Crystal record: Ti4Co3NiSi4 (I-42m)

Ti4Co3NiSi4 was modelled from Hf4Co3NiSi4 (I-42m; itself made from CoSi2 by substitution) by replacing Hf by Ti.

Method
Structure relaxed by r2SCAN in the program VASP. Relaxed separately: PBEsol (GPAW), the machine-learned potential MACE-MPA-0 and SOGGA (VASP).

Computing times, on virtual CPUs of a shared Intel Xeon server
Method | k-points | One run
r2SCAN (VASP) | 8×8×8 | not given
PBEsol (GPAW) | 8×8×8 | 12 min on 8 CPUs
SOGGA (VASP) | 8×8×8 | not given
MACE-MPA-0 | n/a | under 1 s on 1 CPU
PBEsol+DMFT (w2dynamics) | 6×6×6 | not given
One run is the wall time to compute the 12-atom cell from scratch, at fixed geometry with those k-points, plus any analysis of its bands, orbitals and charges, which differs between methods. DMFT's k-points and times are for primitive cells, which can have fewer atoms, and one run covers its bands and all the iterations of its loop.

r2SCAN tends to overstate a metal's moments. SOGGA is a GGA for solids, which keeps the gradient expansion to second order. The density of states is a broadened average over interpolated bands, and can be 20% or more from the value at the Fermi level itself. The spins were started parallel, and another order may lie lower.

Structure
The crystal is tetragonal (I-42m). Its primitive cell in POSCAR format:
Ti4Co3NiSi4
1.0
-2.7732 2.7732 5.5401
2.7732 -2.7732 5.5401
2.7732 2.7732 -5.5401
Si Co Ni Ti
4 3 1 4
Direct
0.6205 0.1263 0
0.3795 0.3795 0.5058
0.1263 0.6205 0
0.8737 0.8737 0.4942
0.75 0.25 0.5
0.5 0.5 0
0.25 0.75 0.5
0 0 0
0.874 0.3771 0
0.6229 0.6229 0.4969
0.3771 0.874 0
0.126 0.126 0.5031

Stability
At 0 K, MACE-MPA-0 finds no imaginary vibration at the zone centre.

Properties
Property | r2SCAN | PBEsol | MACE-MPA-0 | SOGGA
Formation energy (eV/atom) | −0.620 | −0.675 | −0.696 | −0.685
Spin moment per atom (μB) | 0.25 | 0.15 | n/a | 0.15
Volume per atom (Å³) | 14.20 | 14.04 | 14.39 | 13.88
Bulk modulus (GPa) | n/a | n/a | 164 | n/a
Density of states within 0.4 eV of E_F (states/eV per atom) | 0.89 | 1.16 | n/a | 1.16

It has no band gap in r2SCAN, and the states at the Fermi level are mainly Ti d and Co d. Dynamical mean-field theory (PBEsol+DMFT in w2dynamics; U = 7.3 eV and J = 0.88 eV on Co d; U = 3.7 eV and J = 0.57 eV on Ti d) describes the paramagnet at 600 K. Such results depend on U and J. The paramagnet is a Fermi liquid. It has a mass enhancement of 1.2 and no large unscreened d moment.